Pt3RuGe2Si2 (Pm)

This crystal was modelled from Pt3NiGe2Si2 (Pm; itself made from PtSi by substitution) by replacing Ni by Ru.

Method
PBEsol: plane-wave DFT (VASP), gave the structure
MACE-MPA-0: machine-learned potential, relaxed for itself

Computing times, on virtual CPUs of a shared server
Method | k-points | One run
PBEsol (VASP) | 7×11×7 | 2.8 min on 4 CPUs
SCAN (VASP) | 7×11×7 | 13 min on 8 CPUs
MACE-MPA-0 | n/a | under 1 s on 1 CPU
One run is the wall time to compute the 8-atom cell from scratch, at fixed geometry with those k-points, plus any analysis of its bands, orbitals and charges, which differs between methods.

The density of states is a broadened average over interpolated bands, and can be 20% or more from the value at the Fermi level itself.

Properties
Property | Method and value
Formation energy (eV/atom) | PBEsol gives −0.612, MACE-MPA-0 gives −0.574
Volume per atom (Å³) | PBEsol gives 15.13, MACE-MPA-0 gives 15.59
Bulk modulus (GPa) | MACE-MPA-0 gives 179
Density of states at E_F (states/eV per atom) | PBEsol gives 0.22

It has no band gap in PBEsol, and the states at the Fermi level are mainly Ru d and Pt d.

Stability
At 0 K, MACE-MPA-0 finds no imaginary vibration in a supercell of 64 atoms.

Structure
{"space_group": "Pm (No. 6)", "abc_angstrom": [5.519, 3.581, 6.125], "angles": [90, 90.38, 90], "sites": [["Si", "1a", 0.6769, 0, 0.91], ["Si", "1b", 0.81, 0.5, 0.4236], ["Ru", "1b", 0.5024, 0.5, 0.6972], ["Ge", "1b", 0.3275, 0.5, 0.0712], ["Ge", "1a", 0.1972, 0, 0.5911], ["Pt", "1a", 0.5069, 0, 0.306], ["Pt", "1a", 0.9914, 0, 0.1989], ["Pt", "1b", 0.9877, 0.5, 0.802]]}